Relaxed structures: Ba2SmCu3O6

In Ba2SmCu3O6, one O atom in 24 (5-fold site) was replaced by H, N or Cl. All runs used one cell of 48 atoms, in which the atoms and the lattice relaxed.

N substituting for O (5-fold site) in Ba2SmCu3O6 (P4/mmm), 1 in 24, spin-polarized, relaxed in PBEsol:
{"group": "I4mm", "cell": {"a": 7.696, "c": 23.67}, "sites": [["Ba", "8c", 0.2429, 0.2429, 0.9023], ["Ba", "8c", 0.2493, 0.2493, 0.5983], ["Cu", "2a", 0, 0, 0.0025], ["Cu", "2a", 0, 0, 0.1806], ["Cu", "2a", 0, 0, 0.3378], ["Cu", "2a", 0, 0, 0.4935], ["Cu", "2a", 0, 0, 0.6863], ["Cu", "2a", 0, 0, 0.8141], ["Cu", "4b", 0, 0.5, 0.0009], ["Cu", "4b", 0, 0.5, 0.1826], ["Cu", "4b", 0, 0.5, 0.3172], ["N", "2a", 0, 0, 0.4195], ["O", "2a", 0, 0, 0.0776], ["O", "2a", 0, 0, 0.5679], ["O", "2a", 0, 0, 0.9272], ["O", "4b", 0, 0.5, 0.0763], ["O", "4b", 0, 0.5, 0.4256], ["O", "8d", 0, 0.2495, 0.813], ["O", "8d", 0, 0.2496, 0.6877], ["O", "8d", 0, 0.2497, 0.1874], ["O", "8d", 0, 0.2536, 0.313], ["Sm", "8c", 0.2468, 0.2468, 0.2507]]}

Cl substituting for O (5-fold site) in Ba2SmCu3O6 (P4/mmm), 1 in 24, spin-polarized, relaxed in PBEsol:
{"group": "I4mm", "cell": {"a": 7.725, "c": 24.157}, "sites": [["Ba", "8c", 0.2347, 0.2347, 0.8975], ["Ba", "8c", 0.2459, 0.2459, 0.1], ["Cl", "2a", 0, 0, 0.4323], ["Cu", "2a", 0, 0, 0.0009], ["Cu", "2a", 0, 0, 0.1847], ["Cu", "2a", 0, 0, 0.3118], ["Cu", "2a", 0, 0, 0.5174], ["Cu", "2a", 0, 0, 0.6822], ["Cu", "2a", 0, 0, 0.8098], ["Cu", "4b", 0, 0.5, 0.1847], ["Cu", "4b", 0, 0.5, 0.3143], ["Cu", "4b", 0, 0.5, 0.4986], ["O", "2a", 0, 0, 0.075], ["O", "2a", 0, 0, 0.5894], ["O", "2a", 0, 0, 0.926], ["O", "4b", 0, 0.5, 0.0728], ["O", "4b", 0, 0.5, 0.4242], ["O", "8d", 0, 0.2493, 0.8113], ["O", "8d", 0, 0.2497, 0.3116], ["O", "8d", 0, 0.2498, 0.1874], ["O", "8d", 0, 0.252, 0.6887], ["Sm", "8c", 0.2499, 0.2499, 0.2489]]}
